Tetragonal AgFe2BiO4 from first principles

The starting structure is that of LiCu2BiO4 (P4/nmm), with Cu replaced by Fe, and Li replaced by Ag.

VASP relaxed the atoms and the lattice in PBE+U, with PBE PAW potentials (O, Fe_pv, Ag, Bi), a 520 eV cutoff, Gaussian smearing of 0.05 eV, U = 5.3 eV on Fe d and 3×3×5 k-points along the computed cell's own vectors. r2SCAN was run once at that geometry, with no U, from the same starting spins. The spins are collinear and spin–orbit coupling is left out, so no moment has an orbital part. An atom's moment is the part within a sphere round it, so the atoms' moments needn't add up to the cell's. In a test, such moments on V to Ni lay typically 0.2 to 0.4 μB from measured ordered moments. In a test, a search of spin orders like the one below ended with antiparallel spins for three in four known antiferromagnets, and with parallel ones for seven in eight ferromagnets.

Computing times, on virtual CPUs of a shared server
Method | k-points | Work | Runs | Total CPU time
PBE+U (VASP) | 3×3×5 | 1 cell of 16 atoms, relaxed | 13 | 78 min
r2SCAN (VASP) | 3×3×5 | 1 cell of 16 atoms, fixed geometry | 1 | 17 min
A total includes any relaxation, mostly from another method's geometry, and further runs for band edges, spin states, other properties or references, whose cells and meshes can differ.

The PBE+U formation energy is against the pure elements, each relaxed by the same method but with no U on Fe. It includes the fitted corrections of Wang et al. (2021) that the Materials Project uses: −0.687 eV for each O and −2.256 eV for each Fe. In a test on known compounds, such values lay typically 0.05 eV per atom from measured enthalpies, and over 0.18 in one case of ten. It doesn't show whether the crystal is stable against other compounds.

The crystal is tetragonal (P4/nmm). Its 16-atom cell in POSCAR format:
AgFe2BiO4
1.0
7.3977 0 0
0 7.3977 0
0 0 4.7799
O Fe Ag Bi
8 4 2 2
Direct
0.2414 0 0.8267
0 0.7586 0.1733
0.7586 0 0.8267
0.2586 0.5 0.1733
0 0.2414 0.1733
0.5 0.2586 0.8267
0.7414 0.5 0.1733
0.5 0.7414 0.8267
0.25 0.25 0
0.25 0.75 0
0.75 0.75 0
0.75 0.25 0
0 0 0.5
0.5 0.5 0.5
0 0.5 0.4049
0.5 0 0.5951

Spin moments in μB, in the same order of atoms:
PBE+U: 0.00 0.00 0.00 0.00 0.00 0.00 0.00 0.00 3.72 −3.72 3.72 −3.72 0.00 0.00 0.00 0.00
r2SCAN: 0.00 0.00 0.00 0.00 0.00 0.00 0.00 0.00 3.60 −3.60 3.60 −3.60 0.00 0.00 0.00 0.00

Property | Method and value
Net spin moment of the 16-atom cell | PBE+U gives 0.00 μB, r2SCAN gives 0.00 μB
Formation energy | PBE+U gives −1.247 eV/atom
Volume | PBE+U gives 16.35 Å³ per atom

In PBE+U the state given has antiparallel spins that cancel, and a gap at the computed k-points. Its spins started with sizes of 5 μB on Fe. The crystal was first relaxed from a start with parallel spins, and two other patterns of signs were then tried at that geometry. The lower lay 32 meV per atom of Fe below the first state, so it was relaxed in its turn and is the one given. The first had parallel spins, with a net moment of 16.00 μB for this cell. An order that wasn't tried may lie lower. The relaxation kept the symmetry of the atoms and their starting spins. Any distortions of under 0.02 Å were then averaged out.